Relaxed structures: GaAl5P6

A uniaxial stress strained GaAl5P6 along [11-20]. Positive strain is tensile. Indices refer to the conventional cell of the ordered crystal (P31m). On the hexagonal axes of the simpler crystal in which Al and Ga aren't told apart, [11-20] is of the type <10-10>. The atoms and the rest of the lattice relaxed, so that the only stress is the imposed one.

GaAl5P6 (P31m), relaxed in PBEsol (VASP):
{"group": "P31m", "cell": {"a": 6.68, "c": 6.338}, "sites": [["Al", "2b", "1/3", "2/3", 0.5], ["Al", "3c", 0, 0.6668, 0], ["Ga", "1a", 0, 0, 0.5014], ["P", "1a", 0, 0, 0.8747], ["P", "2b", "1/3", "2/3", 0.8747], ["P", "3c", 0, 0.6678, 0.3749]]}

GaAl5P6 (P31m), -0.5% uniaxial strain along [11-20], relaxed in PBEsol (VASP):
{"group": "Cm", "cell": {"a": 6.647, "b": 11.591, "c": 6.343, "beta": 90.0}, "sites": [["Al", "2a", 0.167, 0.5, 0.0002], ["Al", "4b", 0.1667, 0.1666, 0.0001], ["Al", "4b", 0.4999, 0.1667, 0.5002], ["Ga", "2a", 0.4998, 0.5, 0.5016], ["P", "2a", 0.0009, 0, 0.8745], ["P", "2a", 0.1668, 0.5, 0.3747], ["P", "4b", 0.001, 0.3333, 0.8745], ["P", "4b", 0.1652, 0.1661, 0.3747]]}

GaAl5P6 (P31m), +0.5% uniaxial strain along [11-20], relaxed in PBEsol (VASP):
{"group": "Cm", "cell": {"a": 6.714, "b": 11.551, "c": 6.332, "beta": 90.0}, "sites": [["Al", "2a", 0.3333, 0, 0.9997], ["Al", "4b", 0.3336, 0.3334, 0.9998], ["Al", "4b", 0.4999, 0.1666, 0.4998], ["Ga", "2a", 0.4998, 0.5, 0.5012], ["P", "2a", 0.0009, 0, 0.8749], ["P", "2a", 0.3312, 0, 0.375], ["P", "4b", 0.0009, 0.3333, 0.8749], ["P", "4b", 0.333, 0.3339, 0.3751]]}

GaAl5P6 (P31m), +1% uniaxial strain along [11-20], relaxed in PBEsol (VASP):
{"group": "Cm", "cell": {"a": 6.747, "b": 11.532, "c": 6.327, "beta": 90.0}, "sites": [["Al", "2a", 0.3334, 0, 0.9995], ["Al", "4b", 0.3337, 0.3334, 0.9996], ["Al", "4b", 0.4997, 0.1666, 0.4996], ["Ga", "2a", 0.4996, 0.5, 0.5011], ["P", "2a", 0.0017, 0, 0.8752], ["P", "2a", 0.3303, 0, 0.3752], ["P", "4b", 0.0018, 0.3333, 0.8751], ["P", "4b", 0.3322, 0.3338, 0.3753]]}

GaAl5P6 (P31m), +1% uniaxial strain along [11-20], other dimensions held, relaxed in PBEsol (VASP):
{"group": "Cm", "cell": {"a": 6.747, "b": 11.57, "c": 6.338, "beta": 90.0}, "sites": [["Al", "2a", 0.3333, 0, 0.9995], ["Al", "4b", 0.3336, 0.3334, 0.9996], ["Al", "4b", 0.4998, 0.1666, 0.4996], ["Ga", "2a", 0.4997, 0.5, 0.5011], ["P", "2a", 0.0013, 0, 0.8752], ["P", "2a", 0.3309, 0, 0.3752], ["P", "4b", 0.0013, 0.3333, 0.8751], ["P", "4b", 0.3326, 0.3338, 0.3753]]}
